Relaxed structures from a DFT study of interstitial Si in InSe (R3m)

They can include metastable forms and reference structures, such as a clean host or a free molecule. Learned potentials proposed many of the starting structures, and made any amorphous part.

A periodic cell (In24Se24Si, charge -2), relaxed in r2SCAN+rVV10:
49
Lattice="-8.0384 2.3205 -8.4174 -2.0096 -8.1217 -8.4174 -10.048 1.1602 8.4174" pbc="T T T"
In -10.019 -5.781 -16.491
In -10.09 -5.791 -13.649
Se -9.854 -3.184 -12.915
Se -11.171 -5.652 -11.18
Se -5.905 -5.756 -9.825
Se -7.874 -2.228 -9.818
Se -12.14 -2.394 -9.74
Si -10.016 -5.729 -9.275
In -10.04 -1.347 -8.603
In -7.905 -4.547 -8.54
In -13.985 -1.148 -8.351
In -16.078 -4.633 -8.299
In -12.063 -4.62 -8.231
In -10.1 -1.624 -5.87
In -7.842 -4.645 -5.751
In -3.986 -4.652 -5.662
In -13.97 -1.127 -5.558
In -6.034 -1.145 -5.611
In -16.059 -4.655 -5.526
In -12.207 -4.661 -5.489
Se -10.338 0.793 -4.996
Se -9.947 -5.762 -4.521
Se -5.924 -5.918 -4.388
Se -8.023 -2.364 -4.382
Se -16.036 -2.27 -4.374
Se -4.028 -2.345 -4.376
Se -14.084 1.186 -4.29
Se -14.134 -5.905 -4.184
Se -12.045 -2.362 -4.229
Se -5.956 1.1 -4.238
Se -6.043 -1.271 -1.376
Se -10.04 -1.119 -1.334
Se -7.947 -4.666 -1.217
Se -14.035 -1.12 -1.234
Se -16.114 2.426 -1.156
Se -11.99 -4.7 -1.142
Se -1.938 -1.169 -1.068
Se -12.093 2.354 -1.146
In -4.117 0.045 -0.166
In -9.951 -3.41 -0.073
In -7.977 -0.003 -0.062
In -14.036 -3.47 -0.013
In -12 0.016 0.024
In -16.044 0.074 0.024
In -4.224 -0.005 2.587
In -9.877 -3.291 2.67
In -8.007 -0.026 2.713
In -12.041 -0.013 2.813
Se -9.999 -1.069 4.093

A periodic cell (In24Se24Si, charge -1, atomic moments summing to 0.5 μB), relaxed in r2SCAN+rVV10:
49
Lattice="-8.0384 2.3205 -8.4174 -2.0096 -8.1217 -8.4174 -10.048 1.1602 8.4174" pbc="T T T"
In -10.083 -5.792 -14.103
Se -10.025 -3.447 -12.881
Se -7.903 -2.404 -9.845
Se -6.088 -5.919 -9.691
Se -10.172 -5.554 -9.728
Se -12.243 -2.158 -9.209
In -4.131 -4.697 -8.474
In -16.127 -4.558 -8.52
In -8.023 -4.663 -8.449
In -9.803 -1.263 -8.437
In -12.116 -4.601 -8.22
Si -12.642 -0.709 -7.352
In -16.081 -4.659 -5.739
In -4.031 -4.64 -5.692
In -6.046 -1.192 -5.66
In -8.027 -4.642 -5.645
In -10.162 -1.175 -5.639
In -11.992 -4.726 -5.449
In -13.839 -1.415 -5.194
Se -6.037 1.172 -4.468
Se -9.937 -5.966 -4.378
Se -14.135 -5.847 -4.362
Se -16.147 -2.379 -4.403
Se -8.033 -2.323 -4.39
Se -4.015 -2.337 -4.388
Se -10.067 1.179 -4.402
Se -5.997 -5.752 -4.339
Se -14.049 1.134 -4.338
Se -11.748 -2.558 -3.978
Se -6.218 -0.88 -1.624
Se -8.173 -4.638 -1.463
Se -12.209 -4.73 -1.35
Se -2.05 -1.266 -1.283
Se -14.073 -1.186 -1.315
Se -10.12 -1.074 -1.312
Se -16.118 2.295 -1.304
Se -12.039 2.394 -1.243
In -10.192 -3.497 -0.187
In -8.095 0.207 -0.161
In -4.201 -0.284 -0.016
In -0.072 -0.052 -0.039
In -16.064 -0.018 -0.035
In -12.119 0.043 -0.033
In -7.049 -2.796 0.181
In -10.008 -3.48 2.592
In -7.944 -0.117 2.616
In -12.078 -0.014 2.741
In -4.051 0.044 2.752
Se -10.01 -1.187 3.898

A periodic cell (In24Se24Si, charge -1, atomic moments summing to 0.4 μB), relaxed in r2SCAN+rVV10:
49
Lattice="-8.0384 2.3205 -8.4174 -2.0096 -8.1217 -8.4174 -10.048 1.1602 8.4174" pbc="T T T"
In -10.041 -5.829 -14.064
Se -9.98 -3.456 -12.89
Se -10.263 -5.867 -10.071
Se -5.856 -5.838 -10.011
Se -8.044 -2.257 -9.798
Se -12.02 -2.3 -9.644
In -8.098 -4.741 -8.985
In -11.985 -4.683 -8.475
In -4.117 -4.666 -8.424
In -16.091 -4.65 -8.447
In -10.009 -1.152 -8.402
In -6.051 -1.204 -8.411
In -8.064 2.276 -8.429
Si -8.005 -6.123 -6.904
In -11.945 -4.683 -5.67
In -16.058 -4.611 -5.681
In -14.041 -1.131 -5.661
In -4.081 -4.669 -5.613
In -9.985 -1.215 -5.627
In -6.001 -1.19 -5.62
In -7.974 -4.721 -4.829
Se -14.041 -5.816 -4.501
Se -14.053 1.204 -4.458
Se -16.056 -2.296 -4.411
Se -12.049 -2.346 -4.422
Se -3.969 -2.32 -4.377
Se -10.001 1.086 -4.374
Se -5.978 1.165 -4.403
Se -7.977 -2.187 -4.168
Se -10.295 -5.866 -3.995
Se -5.693 -5.923 -3.961
Se -10.159 -1.232 -1.443
Se -8.013 -4.633 -1.287
Se -14.111 -1.182 -1.289
Se -2.028 -1.183 -1.274
Se -16.079 2.276 -1.268
Se -12.103 -4.657 -1.224
Se -6.026 -1.087 -1.202
Se -12.068 2.288 -1.238
In -10.065 -3.464 -0.057
In -8.199 0.047 -0.121
In -6.009 -3.435 -0.01
In -12.068 -0.071 -0.043
In -4.028 0.173 0.031
In -9.988 -3.413 2.713
In -11.996 -0.051 2.729
In -7.936 0.24 2.677
In -3.945 0.105 2.818
Se -9.956 -1.119 3.978

A periodic cell (In24Se24Si, charge -1, atomic moments summing to 0.4 μB), relaxed in r2SCAN+rVV10:
49
Lattice="-8.0384 2.3205 -8.4174 -2.0096 -8.1217 -8.4174 -10.048 1.1602 8.4174" pbc="T T T"
In -10.15 -5.807 -14.05
Se -10.022 -3.464 -12.806
Se -6.077 -5.633 -9.843
Se -10.035 -5.736 -9.644
Se -8.147 -2.256 -9.634
Se -12.078 -2.206 -9.649
In -16.127 -4.597 -8.504
In -12.068 -4.551 -8.449
In -8.033 -4.567 -8.4
In -4.089 -4.637 -8.415
In -6.098 -1.151 -8.44
In -10.197 -0.86 -8.335
Si -12.038 1.005 -6.897
In -13.933 -0.85 -5.82
In -12.062 -4.574 -5.679
In -16.043 -4.529 -5.733
In -6.031 -1.154 -5.66
In -7.982 -4.703 -5.628
In -4.024 -4.659 -5.623
In -9.937 -1.089 -5.575
In -11.998 2.231 -4.696
Se -15.973 -2.229 -4.494
Se -12.07 -2.234 -4.478
Se -5.982 1.23 -4.498
Se -10.073 -5.797 -4.434
Se -14.077 -5.742 -4.437
Se -7.964 -2.405 -4.362
Se -3.986 -2.293 -4.414
Se -5.983 -5.64 -4.144
Se -14.351 1.098 -4
Se -9.7 1.025 -3.949
Se -6.255 -1.168 -1.671
Se -1.904 -1.129 -1.608
Se -8.201 -4.681 -1.465
Se -12.149 -4.613 -1.299
Se -14.109 -1.155 -1.271
Se -12.053 2.356 -1.324
Se -10.083 -1.154 -1.233
Se -16.166 2.349 -1.249
In -4.121 0.014 -0.593
In -6.228 -3.408 -0.18
In -7.98 0 -0.066
In -10.102 -3.52 -0.045
In -12.105 0.026 -0.035
In -0.144 0.022 -0.026
In -10.008 -3.509 2.725
In -7.942 -0.011 2.737
In -12.06 0.054 2.73
Se -10.041 -1.148 3.905

A periodic cell (In24Se24Si, charge +2), relaxed in HSE06:
49
Lattice="-8.0384 2.3205 -8.4174 -2.0096 -8.1217 -8.4174 -10.048 1.1602 8.4174" pbc="T T T"
In -10.037 -5.791 -14.079
Se -10.057 -3.463 -12.834
Se -6.043 -5.832 -9.774
Se -8.082 -2.312 -9.764
Se -10.067 -5.832 -9.748
Se -12.168 -2.281 -9.625
In -8.049 -4.647 -8.541
In -10.025 -1.107 -8.477
In -16.063 -4.7 -8.444
In -12.071 -4.71 -8.448
In -14.052 -1.202 -8.052
In -3.96 -4.654 -5.782
In -8.08 -4.645 -5.77
In -6.029 -1.101 -5.772
In -12.04 -4.626 -5.652
In -10.114 -1.112 -5.671
In -16.074 -4.641 -5.647
In -12.07 2.276 -5.641
In -14.067 -1.167 -5.302
Se -6.014 -5.71 -4.451
Se -7.996 -2.326 -4.459
Se -4.06 -2.342 -4.465
Se -14.048 -5.808 -4.416
Se -10.016 -5.793 -4.424
Se -6.026 1.143 -4.408
Se -10.04 1.174 -4.387
Se -16.148 -2.371 -4.302
Se -11.971 -2.36 -4.296
Se -14.066 1.239 -4.286
Si -6.03 -3.49 -2.872
Se -14.083 -1.17 -1.353
Se -12.014 -4.658 -1.33
Se -10.051 -1.172 -1.327
Se -1.994 -1.127 -1.308
Se -12.062 2.281 -1.295
Se -16.067 2.355 -1.336
Se -7.913 -4.584 -1.19
Se -6.001 -1.329 -1.175
In -14.063 -3.505 -0.14
In -12.084 -0.056 -0.064
In -16.097 0.011 -0.131
In -12.026 -6.95 -0.028
In -10.071 -3.453 -0.027
In -8.084 -0.014 -0.036
In -3.978 0.025 -0.038
In -11.996 0.018 2.734
In -10.033 -3.477 2.77
In -8.024 -0.005 2.765
Se -10.032 -1.155 4.026

A periodic cell (In24Se24Si, charge +1, net moment 1 μB), relaxed in HSE06:
49
Lattice="-8.0384 2.3205 -8.4174 -2.0096 -8.1217 -8.4174 -10.048 1.1602 8.4174" pbc="T T T"
In -10.055 -5.817 -14.106
Se -10.056 -3.371 -12.885
Se -10.025 -5.788 -9.678
Se -6.023 -5.814 -9.744
Se -8.14 -2.322 -9.695
Se -11.957 -2.241 -9.626
In -16.065 -4.603 -8.458
In -7.991 -4.659 -8.42
In -12.039 -4.647 -8.442
In -9.986 -1.205 -8.133
In -16.098 -4.599 -5.67
In -4.069 -4.59 -5.75
In -14.057 -1.113 -5.654
In -6.017 -1.035 -5.705
In -12.065 -4.599 -5.648
In -8.022 -4.592 -5.634
In -10.025 -1.149 -5.38
Se -14.084 -5.775 -4.42
Se -10.051 -5.773 -4.404
Se -5.996 -5.758 -4.399
Se -16.089 -2.264 -4.428
Se -3.957 -2.313 -4.39
Se -14.068 1.208 -4.395
Se -6.052 1.251 -4.379
Se -12.122 -2.319 -4.324
Se -7.928 -2.295 -4.34
Se -10.043 1.25 -4.335
Si -1.991 -3.408 -2.946
Se -14.132 -1.103 -1.35
Se -16.047 2.402 -1.369
Se -12.086 -4.624 -1.336
Se -8.002 -4.611 -1.32
Se -10.076 -1.135 -1.344
Se -6.031 -1.134 -1.312
Se -12.045 2.385 -1.323
Se -1.999 -1.295 -1.204
In -12.015 -6.936 -0.077
In -10.052 -3.467 -0.127
In -14.093 -3.422 -0.107
In -12.109 0.038 -0.128
In -8.069 -0.011 -0.069
In -16.139 0.091 -0.074
In -6.036 -3.425 -0.029
In -4.045 0.021 -0.027
In -10.012 -3.465 2.647
In -12.106 0.092 2.646
In -7.995 0.066 2.725
In -4.015 0.043 2.77
Se -10.107 -1.14 3.948

A periodic cell (In24Se24Si), relaxed in HSE06:
49
Lattice="-8.0384 2.3205 -8.4174 -2.0096 -8.1217 -8.4174 -10.048 1.1602 8.4174" pbc="T T T"
In -10.053 -5.854 -14.18
Se -10.119 -3.609 -12.87
Se -5.983 -5.834 -9.788
Se -10.017 -5.682 -9.848
Se -12.07 -2.252 -9.799
Se -8.016 -2.295 -9.741
In -12.038 -4.592 -8.554
In -7.974 -4.635 -8.574
In -16.005 -4.604 -8.521
In -10.057 -1.159 -8.504
In -4.034 -4.665 -8.438
In -7.881 -4.505 -5.824
In -12.156 -4.445 -5.788
In -16.079 -4.65 -5.726
In -4.011 -4.585 -5.652
In -14.025 -1.163 -5.697
In -10.052 -1.157 -5.722
In -5.957 -1.108 -5.674
Se -10.029 -5.618 -4.779
Se -3.92 -2.226 -4.551
Se -16.069 -2.313 -4.48
Se -8.003 -2.261 -4.474
Se -10.045 1.164 -4.497
Se -14.04 -5.695 -4.445
Se -6.046 -5.735 -4.395
Se -12.028 -2.256 -4.386
Se -6.027 1.213 -4.447
Se -13.687 0.882 -4.084
Se -16.063 2.318 -1.371
Se -12.031 -4.591 -1.311
Se -8.048 -4.581 -1.283
Se -14.08 -1.189 -1.287
Se -9.998 -1.123 -1.297
Se -6.057 -1.095 -1.281
Se -2.067 -1.124 -1.291
Se -12.029 2.319 -1.342
In -12.093 -6.922 -0.117
In -6.005 -3.428 -0.065
In -8.018 0.171 -0.065
In -10.05 -3.406 -0.01
In -16.071 -0.029 -0.03
In -12.059 -0.016 -0.027
In -4.058 0.041 0
Si -8.855 0.725 2.302
In -11.591 0.144 2.703
In -10.143 -3.533 2.776
In -4.086 0.061 2.792
In -8.14 -0.667 4.275
Se -10.619 -1.605 4.482

A periodic cell (In24Se24Si, charge -1, net moment 1 μB), relaxed in HSE06:
49
Lattice="-8.0384 2.3205 -8.4174 -2.0096 -8.1217 -8.4174 -10.048 1.1602 8.4174" pbc="T T T"
In -10.086 -5.841 -13.992
Se -9.994 -3.467 -12.863
Se -10.002 -5.767 -9.875
Se -5.992 -5.799 -9.793
Se -11.989 -2.364 -9.813
Se -8.034 -2.379 -9.669
In -8.019 -4.738 -8.478
In -14.068 -1.376 -8.499
In -10.063 -1.177 -8.474
In -16.066 -4.678 -8.446
In -11.886 -4.603 -8.426
In -6.027 -1.255 -8.399
In -8.169 2.301 -8.336
In -8.034 -4.763 -5.68
In -16.074 -4.71 -5.677
In -11.938 -4.682 -5.668
In -3.984 -4.668 -5.712
In -14.045 -1.381 -5.721
In -10.082 -1.186 -5.675
In -6.02 -1.257 -5.633
Si -14.089 1.089 -5.175
Se -14.005 -5.861 -4.507
Se -5.957 -5.829 -4.453
Se -8.069 -2.411 -4.456
Se -10.017 -5.918 -4.404
Se -16.096 -2.419 -4.421
Se -12.021 -2.407 -4.377
Se -3.983 -2.375 -4.403
Se -10.079 1.108 -4.37
Se -6.024 1.077 -4.415
Se -14.101 1.746 -3.086
Se -10.117 -1.28 -1.459
Se -8.053 -4.772 -1.426
Se -1.948 -1.229 -1.401
Se -12.069 -4.726 -1.286
Se -14.086 -1.193 -1.32
Se -6.038 -1.26 -1.214
Se -16.192 2.28 -1.087
Se -11.911 2.311 -1.122
In -8.163 0.018 -0.243
In -3.928 -0.019 -0.154
In -10.004 -3.561 -0.123
In -14.055 -3.498 -0.067
In -12.032 -0.104 -0.072
In -8.142 0.039 2.506
In -3.908 0.024 2.611
In -9.982 -3.523 2.67
In -12.038 -0.089 2.705
Se -10.008 -1.211 3.924

A periodic cell (In24Se24Si, charge -2), relaxed in HSE06:
49
Lattice="-8.0384 2.3205 -8.4174 -2.0096 -8.1217 -8.4174 -10.048 1.1602 8.4174" pbc="T T T"
In -10.071 -5.758 -14.048
Se -10.016 -3.438 -12.817
Se -12.042 -2.241 -9.855
Se -5.958 -5.819 -9.81
Se -8.018 -2.272 -9.747
Se -10.088 -5.823 -9.607
In -12.234 -4.567 -8.6
In -16.071 -4.658 -8.485
In -7.94 -4.626 -8.539
In -10.059 -1.222 -8.455
In -4.049 -4.681 -8.354
In -8.059 2.294 -8.394
In -6.061 -1.329 -8.243
In -12.177 -4.516 -5.848
In -7.945 -4.548 -5.778
In -16.048 -4.604 -5.711
In -10.067 -1.198 -5.655
In -14.003 -1.03 -5.707
In -4.053 -4.599 -5.589
In -6.013 -1.165 -5.503
Si -10.078 -5.714 -5.134
Se -16.045 -2.249 -4.522
Se -10.105 1.175 -4.466
Se -14.065 -5.752 -4.444
Se -6.049 -5.765 -4.365
Se -12.108 -2.289 -4.411
Se -3.92 -2.269 -4.351
Se -14.121 1.248 -4.42
Se -6.014 1.235 -4.409
Se -8.055 -2.299 -4.344
Se -10.121 -6.061 -2.983
Se -10.167 -1.228 -1.456
Se -5.94 -1.176 -1.471
Se -12.166 2.258 -1.447
Se -12.145 -4.673 -1.234
Se -7.976 -4.597 -1.232
Se -14.127 -1.206 -1.214
Se -2.019 -1.179 -1.227
Se -16.109 2.123 -1.035
In -8.061 -0.215 -0.197
In -10.09 -3.486 -0.09
In -5.958 -3.418 -0.051
In -12.07 -0.006 -0.086
In -4.068 0.029 -0.069
In -8.05 -0.01 2.551
In -10.056 -3.414 2.69
In -12.013 0.064 2.709
In -4.096 0.075 2.733
Se -10.024 -1.12 3.946

A periodic cell (In24Se24Si, charge +4), relaxed in HSE06:
49
Lattice="-8.0384 2.3205 -8.4174 -2.0096 -8.1217 -8.4174 -10.048 1.1602 8.4174" pbc="T T T"
In -10.061 -5.81 -13.942
Se -10.023 -3.46 -12.793
Se -6.049 -5.816 -9.759
Se -8.056 -2.326 -9.751
Se -12.054 -2.128 -9.808
Se -10.083 -5.801 -9.703
In -16.087 -4.638 -8.48
In -8.03 -4.636 -8.461
In -12.128 -4.885 -8.34
In -19.824 -4.479 -8.323
In -14.207 -1.248 -8.323
In -9.929 -1.236 -8.311
In -4.024 -4.859 -5.723
In -16.085 -4.632 -5.689
In -8.002 -4.623 -5.68
In -6.201 -1.054 -5.715
In -12.052 -4.579 -5.535
In -14.094 -1.18 -5.541
In -10.046 -1.167 -5.529
In -12.048 2.322 -5.525
Se -4 -2.32 -4.573
Se -14.077 -5.783 -4.389
Se -10.012 -5.792 -4.431
Se -16.114 -2.346 -4.379
Se -6.003 1.168 -4.362
Se -6.033 -5.78 -4.342
Se -12.06 -2.295 -4.31
Se -8.013 -2.339 -4.349
Se -14.038 1.139 -4.321
Se -10.043 1.152 -4.319
Si -4.007 -2.315 -2.246
Se -8.046 -4.643 -1.35
Se -5.849 -1.254 -1.362
Se -10.047 -1.176 -1.36
Se -2.163 -1.249 -1.376
Se -12.08 2.333 -1.359
Se -12.068 -4.656 -1.343
Se -14.083 -1.166 -1.317
Se -16.101 2.324 -1.341
In -14.082 -3.489 -0.093
In -10.051 -3.48 -0.066
In -16.088 0 -0.085
In -12.085 -0.012 -0.106
In -8.27 0.074 0.055
In -4.007 0.15 0.112
In -10.036 -3.486 2.723
In -11.868 0.112 2.686
In -7.97 -0.03 2.858
Se -10.025 -1.174 4.014

A periodic cell (In24Se24Si, charge +3, net moment 1 μB), relaxed in HSE06:
49
Lattice="-8.0384 2.3205 -8.4174 -2.0096 -8.1217 -8.4174 -10.048 1.1602 8.4174" pbc="T T T"
In -10.063 -5.821 -14.001
Se -10.034 -3.479 -12.819
Se -6.056 -5.821 -9.752
Se -10.047 -5.793 -9.726
Se -8.07 -2.32 -9.738
Se -12.053 -2.197 -9.718
In -16.07 -4.644 -8.472
In -8.03 -4.633 -8.452
In -12.068 -4.812 -8.387
In -19.927 -4.544 -8.392
In -14.187 -1.228 -8.308
In -9.949 -1.235 -8.29
In -4.028 -4.851 -5.747
In -16.075 -4.639 -5.684
In -8.017 -4.631 -5.665
In -6.192 -1.07 -5.733
In -12.038 -4.612 -5.581
In -14.096 -1.174 -5.532
In -10.055 -1.168 -5.514
In -12.068 2.324 -5.518
Se -3.991 -2.322 -4.644
Se -14.066 -5.795 -4.394
Se -10.013 -5.786 -4.388
Se -16.121 -2.35 -4.374
Se -6.014 1.16 -4.385
Se -6.027 -5.771 -4.342
Se -12.068 -2.324 -4.32
Se -8.008 -2.337 -4.347
Se -14.074 1.155 -4.327
Se -10.042 1.164 -4.326
Si -4.02 -2.315 -2.25
Se -12.048 -4.65 -1.341
Se -8.032 -4.639 -1.322
Se -14.085 -1.171 -1.314
Se -10.04 -1.169 -1.348
Se -5.928 -1.207 -1.278
Se -2.119 -1.217 -1.275
Se -16.08 2.33 -1.338
Se -12.056 2.332 -1.34
In -14.076 -3.501 -0.11
In -10.045 -3.472 -0.057
In -16.091 0.004 -0.097
In -12.064 -0.008 -0.117
In -8.189 0.072 0.021
In -4.029 0.139 0.125
In -10.041 -3.477 2.73
In -11.864 0.107 2.661
In -8.013 0.001 2.827
Se -10.037 -1.17 4.03

A periodic cell (In24Se24Si, charge +2), relaxed in DD-RSH-CAM:
49
Lattice="-8.0384 2.3205 -8.4174 -2.0096 -8.1217 -8.4174 -10.048 1.1602 8.4174" pbc="T T T"
In -10.038 -5.792 -14.069
Se -10.058 -3.463 -12.824
Se -10.067 -5.832 -9.759
Se -6.043 -5.833 -9.784
Se -8.085 -2.312 -9.774
Se -12.171 -2.28 -9.633
In -8.049 -4.647 -8.552
In -16.063 -4.699 -8.453
In -12.07 -4.709 -8.457
In -10.027 -1.106 -8.486
In -14.052 -1.202 -8.052
In -3.958 -4.654 -5.777
In -8.081 -4.646 -5.765
In -6.028 -1.099 -5.766
In -10.112 -1.112 -5.662
In -16.074 -4.642 -5.637
In -12.04 -4.627 -5.642
In -12.069 2.277 -5.631
In -14.067 -1.167 -5.286
Se -7.993 -2.328 -4.451
Se -4.062 -2.343 -4.457
Se -14.047 -5.809 -4.406
Se -10.016 -5.793 -4.413
Se -6.014 -5.707 -4.444
Se -6.026 1.142 -4.397
Se -10.04 1.174 -4.376
Se -16.15 -2.372 -4.292
Se -11.969 -2.361 -4.285
Se -14.066 1.241 -4.276
Si -6.03 -3.49 -2.871
Se -14.082 -1.169 -1.363
Se -12.013 -4.658 -1.34
Se -10.049 -1.172 -1.338
Se -1.995 -1.127 -1.32
Se -12.062 2.283 -1.305
Se -16.068 2.356 -1.346
Se -7.91 -4.582 -1.198
Se -6.003 -1.333 -1.183
In -14.063 -3.506 -0.151
In -12.082 -0.055 -0.074
In -16.098 0.011 -0.142
In -12.027 -6.951 -0.037
In -10.07 -3.453 -0.036
In -8.083 -0.014 -0.045
In -3.98 0.023 -0.048
In -11.997 0.017 2.743
In -10.034 -3.476 2.779
In -8.024 -0.005 2.775
Se -10.033 -1.155 4.037

A periodic cell (In24Se24Si, charge +1, net moment 1 μB), relaxed in DD-RSH-CAM:
49
Lattice="-8.0384 2.3205 -8.4174 -2.0096 -8.1217 -8.4174 -10.048 1.1602 8.4174" pbc="T T T"
In -10.054 -5.817 -14.097
Se -10.056 -3.367 -12.877
Se -6.024 -5.813 -9.756
Se -10.024 -5.786 -9.689
Se -8.141 -2.321 -9.702
Se -11.953 -2.238 -9.631
In -16.066 -4.604 -8.467
In -12.038 -4.646 -8.451
In -7.99 -4.66 -8.428
In -9.983 -1.203 -8.133
In -16.097 -4.599 -5.661
In -4.07 -4.592 -5.745
In -6.017 -1.033 -5.698
In -12.065 -4.6 -5.639
In -8.023 -4.594 -5.626
In -14.058 -1.113 -5.645
In -10.024 -1.149 -5.366
Se -14.084 -5.776 -4.409
Se -10.052 -5.774 -4.394
Se -5.997 -5.757 -4.388
Se -16.089 -2.265 -4.418
Se -3.953 -2.315 -4.385
Se -14.07 1.207 -4.383
Se -6.05 1.25 -4.368
Se -12.123 -2.32 -4.314
Se -7.924 -2.296 -4.331
Se -10.043 1.252 -4.326
Si -1.992 -3.408 -2.944
Se -14.137 -1.101 -1.359
Se -10.075 -1.134 -1.354
Se -16.047 2.4 -1.38
Se -12.087 -4.627 -1.346
Se -8.002 -4.612 -1.33
Se -6.029 -1.134 -1.322
Se -12.045 2.386 -1.334
Se -2.002 -1.297 -1.212
In -12.016 -6.94 -0.085
In -10.053 -3.468 -0.138
In -14.094 -3.423 -0.119
In -12.11 0.039 -0.14
In -8.066 -0.009 -0.079
In -16.142 0.092 -0.081
In -6.036 -3.425 -0.037
In -4.044 0.023 -0.035
In -10.01 -3.467 2.651
In -12.105 0.095 2.65
In -7.997 0.064 2.734
In -4.017 0.043 2.78
Se -10.111 -1.143 3.957

A periodic cell (In24Se24Si), relaxed in DD-RSH-CAM:
49
Lattice="-8.0384 2.3205 -8.4174 -2.0096 -8.1217 -8.4174 -10.048 1.1602 8.4174" pbc="T T T"
In -10.053 -5.854 -14.169
Se -10.119 -3.608 -12.861
Se -10.016 -5.68 -9.861
Se -5.983 -5.833 -9.799
Se -12.07 -2.253 -9.81
Se -8.015 -2.296 -9.748
In -12.036 -4.592 -8.562
In -7.974 -4.636 -8.581
In -16.001 -4.602 -8.527
In -10.058 -1.159 -8.512
In -4.035 -4.665 -8.447
In -7.881 -4.507 -5.814
In -12.154 -4.449 -5.778
In -16.079 -4.65 -5.715
In -14.023 -1.163 -5.689
In -10.052 -1.159 -5.713
In -5.958 -1.106 -5.662
In -4.011 -4.586 -5.643
Se -10.027 -5.627 -4.775
Se -16.068 -2.311 -4.472
Se -8.003 -2.262 -4.464
Se -3.92 -2.226 -4.542
Se -10.047 1.164 -4.488
Se -14.04 -5.696 -4.433
Se -6.045 -5.735 -4.384
Se -12.028 -2.258 -4.376
Se -6.027 1.214 -4.435
Se -13.689 0.885 -4.077
Se -16.064 2.319 -1.371
Se -12.027 2.32 -1.352
Se -12.032 -4.591 -1.322
Se -8.048 -4.581 -1.295
Se -14.08 -1.189 -1.298
Se -9.999 -1.122 -1.305
Se -6.055 -1.096 -1.293
Se -2.067 -1.124 -1.3
In -12.097 -6.919 -0.123
In -6.005 -3.429 -0.076
In -8.016 0.173 -0.081
In -10.05 -3.407 -0.02
In -16.07 -0.032 -0.034
In -12.06 -0.015 -0.036
In -4.058 0.042 -0.01
Si -8.854 0.721 2.297
In -11.598 0.145 2.711
In -10.143 -3.532 2.783
In -4.087 0.063 2.8
In -8.141 -0.661 4.288
Se -10.619 -1.601 4.487

A periodic cell (In24Se24Si, charge -1, net moment 1 μB), relaxed in DD-RSH-CAM:
49
Lattice="-8.0384 2.3205 -8.4174 -2.0096 -8.1217 -8.4174 -10.048 1.1602 8.4174" pbc="T T T"
In -10.084 -5.841 -13.982
Se -9.993 -3.467 -12.853
Se -10.002 -5.768 -9.885
Se -5.993 -5.8 -9.804
Se -11.989 -2.363 -9.823
Se -8.034 -2.379 -9.679
In -16.067 -4.676 -8.455
In -8.019 -4.739 -8.487
In -14.068 -1.375 -8.509
In -10.063 -1.175 -8.484
In -11.884 -4.602 -8.434
In -6.028 -1.256 -8.407
In -8.171 2.3 -8.343
In -8.034 -4.764 -5.67
In -16.074 -4.71 -5.669
In -11.939 -4.682 -5.66
In -3.984 -4.667 -5.704
In -14.045 -1.392 -5.714
In -10.083 -1.186 -5.666
In -6.02 -1.257 -5.624
Si -14.088 1.088 -5.179
Se -14.005 -5.861 -4.498
Se -10.019 -5.915 -4.392
Se -5.956 -5.827 -4.441
Se -16.098 -2.421 -4.41
Se -12.019 -2.409 -4.365
Se -8.069 -2.411 -4.447
Se -3.983 -2.375 -4.393
Se -10.077 1.108 -4.359
Se -6.023 1.077 -4.404
Se -14.101 1.747 -3.087
Se -10.116 -1.279 -1.468
Se -8.052 -4.771 -1.436
Se -1.949 -1.229 -1.413
Se -12.069 -4.726 -1.295
Se -14.086 -1.193 -1.329
Se -6.039 -1.259 -1.222
Se -16.193 2.28 -1.096
Se -11.911 2.311 -1.129
In -8.164 0.019 -0.252
In -3.927 -0.019 -0.163
In -10.004 -3.561 -0.132
In -14.055 -3.499 -0.076
In -12.032 -0.105 -0.08
In -8.15 0.044 2.513
In -3.9 0.028 2.618
In -9.982 -3.522 2.679
In -12.038 -0.089 2.715
Se -10.009 -1.212 3.936

A periodic cell (In24Se24Si, charge -2), relaxed in DD-RSH-CAM:
49
Lattice="-8.0384 2.3205 -8.4174 -2.0096 -8.1217 -8.4174 -10.048 1.1602 8.4174" pbc="T T T"
In -10.071 -5.757 -14.04
Se -10.016 -3.438 -12.806
Se -12.042 -2.241 -9.864
Se -5.958 -5.818 -9.82
Se -8.017 -2.274 -9.756
Se -10.089 -5.824 -9.614
In -12.234 -4.567 -8.609
In -16.071 -4.659 -8.494
In -7.94 -4.627 -8.548
In -10.059 -1.222 -8.464
In -4.049 -4.682 -8.362
In -8.06 2.293 -8.402
In -6.062 -1.329 -8.248
In -12.189 -4.509 -5.842
In -7.932 -4.542 -5.772
In -16.049 -4.604 -5.703
In -14.003 -1.031 -5.699
In -4.051 -4.599 -5.58
In -10.068 -1.2 -5.646
In -6.012 -1.165 -5.494
Si -10.078 -5.711 -5.146
Se -16.044 -2.249 -4.513
Se -10.105 1.174 -4.458
Se -14.068 -5.753 -4.433
Se -6.046 -5.766 -4.353
Se -12.109 -2.287 -4.397
Se -14.118 1.246 -4.406
Se -6.014 1.235 -4.398
Se -8.054 -2.297 -4.332
Se -3.919 -2.27 -4.341
Se -10.12 -6.06 -2.993
Se -10.165 -1.226 -1.464
Se -5.941 -1.175 -1.479
Se -12.165 2.259 -1.457
Se -12.143 -4.675 -1.244
Se -7.978 -4.597 -1.239
Se -14.128 -1.206 -1.223
Se -2.02 -1.179 -1.236
Se -16.109 2.123 -1.044
In -8.061 -0.214 -0.204
In -10.091 -3.484 -0.098
In -5.958 -3.417 -0.058
In -12.07 -0.006 -0.095
In -4.068 0.03 -0.078
In -8.05 -0.022 2.56
In -10.056 -3.415 2.699
In -12.013 0.065 2.718
In -4.096 0.075 2.743
Se -10.027 -1.123 3.958
